Magnetic moments of Mo3CoB3 (Cmcm)

The starting structure is Materials Project mp-1104546.

VASP relaxed the atoms and the lattice in PBE, with PBE PAW potentials (B, Co, Mo_pv), a 520 eV cutoff, Gaussian smearing of 0.1 eV and 9×9×3 k-points along the computed cell's own vectors. The spins are collinear and spin–orbit coupling is left out, so no moment has an orbital part. An atom's moment is the part within a sphere round it, so the atoms' moments needn't add up to the cell's.

Computing times, on virtual CPUs of a shared Intel Xeon server
Method | k-points | Work | Runs | Total CPU time
PBE (VASP) | 9×9×3 | 1 cell of 14 atoms, relaxed | 6 | 7.5 h
A total includes any relaxation, mostly from another method's geometry, and further runs for band edges, spin states, other properties or references, whose cells and meshes can differ.

The PBE formation energy is against the pure elements, each relaxed by the same method, and has no fitted corrections. In a test on known compounds, such values lay typically 0.05 eV per atom from measured enthalpies, and over 0.18 in one case of ten. It doesn't show whether the crystal is stable against other compounds.

Net spin moment of the 14-atom cell: PBE gives 0.00 μB
Formation energy: PBE gives −0.510 eV/atom
Volume: PBE gives 10.29 Å³ per atom

In PBE the state given has no atom with a moment of 0.1 μB or more, and no gap or one of under 0.1 eV. Its spins started with sizes of 2.5 μB on Co. The crystal was first relaxed from a start with parallel spins, and two other patterns of signs were then tried at that geometry. Both ended with much the same moments as the first. An order that wasn't tried may lie lower. The relaxation kept the symmetry of the atoms and their starting spins. Any distortions of under 0.02 Å were then averaged out.

The crystal is orthorhombic, Cmcm (No. 63), with a = 3.164 Å, b = 8.454 Å, c = 10.775 Å. These and the sites are of the conventional cell, and the computed one has 14 atoms.

Element | Site | Position | Spin moment in PBE (μB)
B | 8f | 0, 0.0861, 0.6032 | 0.00
B | 4c | 0, 0.2066, 3/4 | 0.00
Co | 4b | 0, 1/2, 0 | 0.00
Mo | 8f | 0, 0.2122, 0.1074 | 0.00
Mo | 4c | 0, 0.4993, 1/4 | 0.00